Computed properties of RuPdGe (P4/nmm)

The starting structure is that of PdNiGe (P4/nmm), with Ni replaced by Ru.

PBE: plane-wave DFT (GPAW), gave the structure
PET-OMat-S: machine-learned potential, relaxed for itself
AM05: plane-wave DFT (VASP), at the PBE geometry
PBEsol: all-electron DFT (FLEUR), at the PBE geometry

Computing times, on virtual CPUs of a shared server
Method | k-points | One run
PBE (GPAW) | 10×10×6 | 2 min on 8 CPUs
AM05 (VASP) | 10×10×6 | not given
PBEsol (FLEUR) | 10×10×6 | not given
PET-OMat-S | n/a | under 1 s on 1 CPU
One run is the wall time to compute the 6-atom cell from scratch, at fixed geometry with those k-points, plus any analysis of its bands, orbitals and charges, which differs between methods.

A machine-learned potential finds that this structure, once disturbed, distorts and gains at least 13 meV per atom. The density of states is a broadened average over interpolated bands, and can be 20% or more from the value at the Fermi level itself. The spins were started parallel, and another order may lie lower.

The crystal is tetragonal, P4/nmm (No. 129, origin choice 1), with a = 3.852 Å, c = 6.327 Å. Its sites are Ge 2c (1/2, 0, 0.256); Ru 2a (0, 0, 0); Pd 2c (0, 1/2, 0.355).

At 0 K, PET-OMat-S finds it unstable against strain.

Property | PBE | PET-OMat-S | AM05 | PBEsol
Formation energy (eV/atom) | −0.108 | −0.130 | n/a | n/a
Spin moment per atom (μB) | 0.17 | n/a | 0.10 | 0.00
Volume per atom (Å³) | 15.65 | 15.55 | n/a | n/a
Density of states at E_F (states/eV per atom) | 1.19 | n/a | 1.28 | 1.32

It has no band gap in PBE, and the states at the Fermi level are mainly Ru d and Pd d.